Relaxed structures: SnGe2SiO8

In SnGe2SiO8, every Ge atom was replaced by Ti, Zr, Hf or Pb. Each began in the structure of SnGe2SiO8, and the atoms and the lattice relaxed within its symmetry.

SnHf2SiO8 (Cmm2), relaxed in PBEsol:
{"group": "Cmm2", "cell": {"a": 6.555, "b": 6.607, "c": 6.183}, "sites": [["Hf", "2a", 0, 0, 0.2473], ["Hf", "2b", 0, 0.5, 0.9874], ["O", "4d", 0.1837, 0, 0.5265], ["O", "4d", 0.1838, 0, 0.9676], ["O", "4e", 0, 0.2777, 0.7545], ["O", "4e", 0, 0.3088, 0.2532], ["Si", "2a", 0, 0, 0.7481], ["Sn", "2b", 0, 0.5, 0.5136]]}

SnHf2SiO8 (Cmm2), held on the lattice of SnGe2SiO8, relaxed in PBEsol:
{"group": "Cmm2", "cell": {"a": 6.243, "b": 6.354, "c": 5.851}, "sites": [["Hf", "2a", 0, 0, 0.7571], ["Hf", "2b", 0, 0.5, 0.0087], ["O", "4d", 0.1917, 0.5, 0.7419], ["O", "4d", 0.2277, 0.5, 0.2455], ["O", "4e", 0, 0.1878, 0.0356], ["O", "4e", 0, 0.1878, 0.4754], ["Si", "2a", 0, 0, 0.2568], ["Sn", "2b", 0, 0.5, 0.4807]]}
